Relaxed structures: Al8Te4Se3S

Biaxial strain was applied to Al8Te4Se3S in the (0001) plane. Positive strain is tensile. Indices refer to the conventional cell of the ordered crystal (P3m1). The atoms and the rest of the lattice relaxed, so that the only stress is the imposed one.

Al8Te4Se3S (P3m1), -1.2% biaxial strain in the (0001) plane, relaxed in r2SCAN+D3(BJ) (VASP):
{"group": "P3m1", "cell": {"a": 3.843, "c": 33.801}, "sites": [["Al", "1a", 0, 0, 0.0424], ["Al", "1a", 0, 0, 0.4503], ["Al", "1a", 0, 0, 0.5261], ["Al", "1a", 0, 0, 0.9667], ["Al", "1b", "1/3", "2/3", 0.2113], ["Al", "1b", "1/3", "2/3", 0.2873], ["Al", "1c", "2/3", "1/3", 0.7148], ["Al", "1c", "2/3", "1/3", 0.7906], ["S", "1a", 0, 0, 0.1848], ["Se", "1a", 0, 0, 0.3195], ["Se", "1a", 0, 0, 0.8229], ["Se", "1c", "2/3", "1/3", 0.4181], ["Te", "1a", 0, 0, 0.6742], ["Te", "1b", "1/3", "2/3", 0.083], ["Te", "1b", "1/3", "2/3", 0.9261], ["Te", "1c", "2/3", "1/3", 0.5668]]}

Al8Te4Se3S (P3m1), -1.2% biaxial strain in the (0001) plane, relaxed in PBE+D3(BJ) (GPAW):
{"group": "P3m1", "cell": {"a": 3.832, "c": 33.274}, "sites": [["Al", "1a", 0, 0, 0.0425], ["Al", "1a", 0, 0, 0.4508], ["Al", "1a", 0, 0, 0.5275], ["Al", "1a", 0, 0, 0.9659], ["Al", "1b", "1/3", "2/3", 0.2106], ["Al", "1b", "1/3", "2/3", 0.2876], ["Al", "1c", "2/3", "1/3", 0.714], ["Al", "1c", "2/3", "1/3", 0.7907], ["S", "1a", 0, 0, 0.1828], ["Se", "1a", 0, 0, 0.3214], ["Se", "1a", 0, 0, 0.8246], ["Se", "1c", "2/3", "1/3", 0.4169], ["Te", "1a", 0, 0, 0.6718], ["Te", "1b", "1/3", "2/3", 0.0845], ["Te", "1b", "1/3", "2/3", 0.9238], ["Te", "1c", "2/3", "1/3", 0.5696]]}

Al8Te4Se3S (P3m1), -2.4% biaxial strain in the (0001) plane, relaxed in r2SCAN+D3(BJ) (VASP):
{"group": "P3m1", "cell": {"a": 3.797, "c": 34.02}, "sites": [["Al", "1a", 0, 0, 0.0419], ["Al", "1a", 0, 0, 0.4509], ["Al", "1a", 0, 0, 0.5263], ["Al", "1a", 0, 0, 0.9667], ["Al", "1b", "1/3", "2/3", 0.2115], ["Al", "1b", "1/3", "2/3", 0.2871], ["Al", "1c", "2/3", "1/3", 0.715], ["Al", "1c", "2/3", "1/3", 0.7903], ["S", "1a", 0, 0, 0.1844], ["Se", "1a", 0, 0, 0.3198], ["Se", "1a", 0, 0, 0.823], ["Se", "1c", "2/3", "1/3", 0.4182], ["Te", "1a", 0, 0, 0.6739], ["Te", "1b", "1/3", "2/3", 0.0829], ["Te", "1b", "1/3", "2/3", 0.9257], ["Te", "1c", "2/3", "1/3", 0.5673]]}

Al8Te4Se3S (P3m1), -2.4% biaxial strain in the (0001) plane, relaxed in PBE+D3(BJ) (GPAW):
{"group": "P3m1", "cell": {"a": 3.785, "c": 33.494}, "sites": [["Al", "1a", 0, 0, 0.0419], ["Al", "1a", 0, 0, 0.4514], ["Al", "1a", 0, 0, 0.5277], ["Al", "1a", 0, 0, 0.9658], ["Al", "1b", "1/3", "2/3", 0.2109], ["Al", "1b", "1/3", "2/3", 0.2873], ["Al", "1c", "2/3", "1/3", 0.7141], ["Al", "1c", "2/3", "1/3", 0.7904], ["S", "1a", 0, 0, 0.1824], ["Se", "1a", 0, 0, 0.3216], ["Se", "1a", 0, 0, 0.8247], ["Se", "1c", "2/3", "1/3", 0.4171], ["Te", "1a", 0, 0, 0.6716], ["Te", "1b", "1/3", "2/3", 0.0844], ["Te", "1b", "1/3", "2/3", 0.9234], ["Te", "1c", "2/3", "1/3", 0.5702]]}

Al8Te4Se3S (P3m1), -3.6% biaxial strain in the (0001) plane, relaxed in r2SCAN+D3(BJ) (VASP):
{"group": "P3m1", "cell": {"a": 3.75, "c": 34.226}, "sites": [["Al", "1a", 0, 0, 0.0415], ["Al", "1a", 0, 0, 0.4515], ["Al", "1a", 0, 0, 0.5264], ["Al", "1a", 0, 0, 0.9668], ["Al", "1b", "1/3", "2/3", 0.2117], ["Al", "1b", "1/3", "2/3", 0.2869], ["Al", "1c", "2/3", "1/3", 0.7151], ["Al", "1c", "2/3", "1/3", 0.79], ["S", "1a", 0, 0, 0.1841], ["Se", "1a", 0, 0, 0.32], ["Se", "1a", 0, 0, 0.8232], ["Se", "1c", "2/3", "1/3", 0.4183], ["Te", "1a", 0, 0, 0.6736], ["Te", "1b", "1/3", "2/3", 0.0829], ["Te", "1b", "1/3", "2/3", 0.9253], ["Te", "1c", "2/3", "1/3", 0.5678]]}

Al8Te4Se3S (P3m1), -3.6% biaxial strain in the (0001) plane, relaxed in PBE+D3(BJ) (GPAW):
{"group": "P3m1", "cell": {"a": 3.738, "c": 33.695}, "sites": [["Al", "1a", 0, 0, 0.0416], ["Al", "1a", 0, 0, 0.4519], ["Al", "1a", 0, 0, 0.5277], ["Al", "1a", 0, 0, 0.966], ["Al", "1b", "1/3", "2/3", 0.2111], ["Al", "1b", "1/3", "2/3", 0.2872], ["Al", "1c", "2/3", "1/3", 0.7142], ["Al", "1c", "2/3", "1/3", 0.79], ["S", "1a", 0, 0, 0.182], ["Se", "1a", 0, 0, 0.3219], ["Se", "1a", 0, 0, 0.8248], ["Se", "1c", "2/3", "1/3", 0.4172], ["Te", "1a", 0, 0, 0.6713], ["Te", "1b", "1/3", "2/3", 0.0844], ["Te", "1b", "1/3", "2/3", 0.9231], ["Te", "1c", "2/3", "1/3", 0.5707]]}

Al8Te4Se3S (P3m1), -3.6% biaxial strain in the (0001) plane, other dimensions held, relaxed in r2SCAN+D3(BJ) (VASP):
{"group": "P3m1", "cell": {"a": 3.75, "c": 33.576}, "sites": [["Al", "1a", 0, 0, 0.0423], ["Al", "1a", 0, 0, 0.4505], ["Al", "1a", 0, 0, 0.5265], ["Al", "1a", 0, 0, 0.9664], ["Al", "1b", "1/3", "2/3", 0.2112], ["Al", "1b", "1/3", "2/3", 0.2875], ["Al", "1c", "2/3", "1/3", 0.7146], ["Al", "1c", "2/3", "1/3", 0.7907], ["S", "1a", 0, 0, 0.1832], ["Se", "1a", 0, 0, 0.3211], ["Se", "1a", 0, 0, 0.8244], ["Se", "1c", "2/3", "1/3", 0.4168], ["Te", "1a", 0, 0, 0.6725], ["Te", "1b", "1/3", "2/3", 0.0843], ["Te", "1b", "1/3", "2/3", 0.9243], ["Te", "1c", "2/3", "1/3", 0.5687]]}

Al8Te4Se3S (P3m1), -3.6% biaxial strain in the (0001) plane, other dimensions held, relaxed in PBE+D3(BJ) (GPAW):
{"group": "P3m1", "cell": {"a": 3.738, "c": 33.046}, "sites": [["Al", "1a", 0, 0, 0.0423], ["Al", "1a", 0, 0, 0.4508], ["Al", "1a", 0, 0, 0.5278], ["Al", "1a", 0, 0, 0.9656], ["Al", "1b", "1/3", "2/3", 0.2105], ["Al", "1b", "1/3", "2/3", 0.2877], ["Al", "1c", "2/3", "1/3", 0.7139], ["Al", "1c", "2/3", "1/3", 0.7909], ["S", "1a", 0, 0, 0.1812], ["Se", "1a", 0, 0, 0.323], ["Se", "1a", 0, 0, 0.8261], ["Se", "1c", "2/3", "1/3", 0.4156], ["Te", "1a", 0, 0, 0.6703], ["Te", "1b", "1/3", "2/3", 0.0858], ["Te", "1b", "1/3", "2/3", 0.922], ["Te", "1c", "2/3", "1/3", 0.5714]]}
